Relaxed structures: La2Zn2In

One point defect at a time was put into La2Zn2In: In vacancy; La-on-In antisite; La interstitial. The perfect cell has 30 atoms. Its lattice was held, and the atoms relaxed.

La2Zn2In (P4/mbm), relaxed in PBEsol:
{"group": "P4/mbm", "cell": {"a": 7.188, "c": 4.731}, "sites": [["In", "2b", 0, 0, 0.5], ["La", "4g", 0.1751, 0.6751, 0], ["Zn", "4h", 0.1244, 0.3756, 0.5]]}

A neutral In vacancy in La2Zn2In (P4/mbm), 30-atom cell, relaxed in r2SCAN:
{"group": "P4/m", "cell": {"a": 7.3, "c": 14.403}, "sites": [["In", "1c", 0.5, 0.5, 0], ["In", "2g", 0, 0, 0.3281], ["In", "2h", 0.5, 0.5, 0.3339], ["La", "4k", 0.1733, 0.6742, 0.5], ["La", "8l", 0.1764, 0.6725, 0.1673], ["Zn", "4j", 0.13, 0.3852, 0], ["Zn", "8l", 0.1238, 0.3767, 0.333]]}

A neutral In vacancy in La2Zn2In (P4/mbm), 30-atom cell, relaxed in PBEsol:
{"group": "P4/m", "cell": {"a": 7.188, "c": 14.192}, "sites": [["In", "1c", 0.5, 0.5, 0], ["In", "2g", 0, 0, 0.3295], ["In", "2h", 0.5, 0.5, 0.3338], ["La", "4k", 0.1731, 0.6738, 0.5], ["La", "8l", 0.1755, 0.672, 0.1671], ["Zn", "4j", 0.1287, 0.3799, 0], ["Zn", "8l", 0.1247, 0.3754, 0.3328]]}

A neutral La-on-In antisite in La2Zn2In (P4/mbm), 30-atom cell, relaxed in r2SCAN:
{"group": "P4/m", "cell": {"a": 7.3, "c": 14.403}, "sites": [["In", "1c", 0.5, 0.5, 0], ["In", "2g", 0, 0, 0.3286], ["In", "2h", 0.5, 0.5, 0.3369], ["La", "1a", 0, 0, 0], ["La", "4k", 0.1734, 0.6731, 0.5], ["La", "8l", 0.1832, 0.6668, 0.1728], ["Zn", "4j", 0.1333, 0.3931, 0], ["Zn", "8l", 0.1222, 0.3754, 0.3358]]}

A neutral La-on-In antisite in La2Zn2In (P4/mbm), 30-atom cell, relaxed in PBEsol:
{"group": "P4/m", "cell": {"a": 7.188, "c": 14.192}, "sites": [["In", "1c", 0.5, 0.5, 0], ["In", "2g", 0, 0, 0.3296], ["In", "2h", 0.5, 0.5, 0.3366], ["La", "1a", 0, 0, 0], ["La", "4k", 0.1735, 0.6733, 0.5], ["La", "8l", 0.182, 0.6678, 0.1718], ["Zn", "4j", 0.1342, 0.3921, 0], ["Zn", "8l", 0.1234, 0.3748, 0.3354]]}

A neutral La interstitial in La2Zn2In (P4/mbm), 30-atom cell, relaxed in r2SCAN (doubtful: the result may have an error that comes from the set-up or the analysis):
{"group": "P4", "cell": {"a": 7.3, "c": 14.403}, "sites": [["In", "1a", 0, 0, 0.0745], ["In", "1a", 0, 0, 0.5168], ["In", "1a", 0, 0, 0.8471], ["In", "1b", 0.5, 0.5, 0.1704], ["In", "1b", 0.5, 0.5, 0.5104], ["In", "1b", 0.5, 0.5, 0.8301], ["La", "1a", 0, 0, 0.285], ["La", "4d", 0.1748, 0.6687, 0.673], ["La", "4d", 0.193, 0.635, 0.3425], ["La", "4d", 0.1992, 0.6459, 0.0009], ["Zn", "4d", 0.1084, 0.3557, 0.168], ["Zn", "4d", 0.1166, 0.3654, 0.5041], ["Zn", "4d", 0.1173, 0.3704, 0.8362]]}

A neutral La interstitial in La2Zn2In (P4/mbm), 30-atom cell, relaxed in PBEsol (doubtful: the result may have an error that comes from the set-up or the analysis):
{"group": "P4", "cell": {"a": 7.188, "c": 14.192}, "sites": [["In", "1a", 0, 0, 0.0697], ["In", "1a", 0, 0, 0.5159], ["In", "1a", 0, 0, 0.8468], ["In", "1b", 0.5, 0.5, 0.1726], ["In", "1b", 0.5, 0.5, 0.5109], ["In", "1b", 0.5, 0.5, 0.8287], ["La", "1a", 0, 0, 0.2832], ["La", "4d", 0.1734, 0.6688, 0.6732], ["La", "4d", 0.1899, 0.6361, 0.3424], ["La", "4d", 0.2028, 0.6418, 0.0014], ["Zn", "4d", 0.1087, 0.3532, 0.1677], ["Zn", "4d", 0.1181, 0.3691, 0.8369], ["Zn", "4d", 0.1189, 0.3652, 0.5047]]}
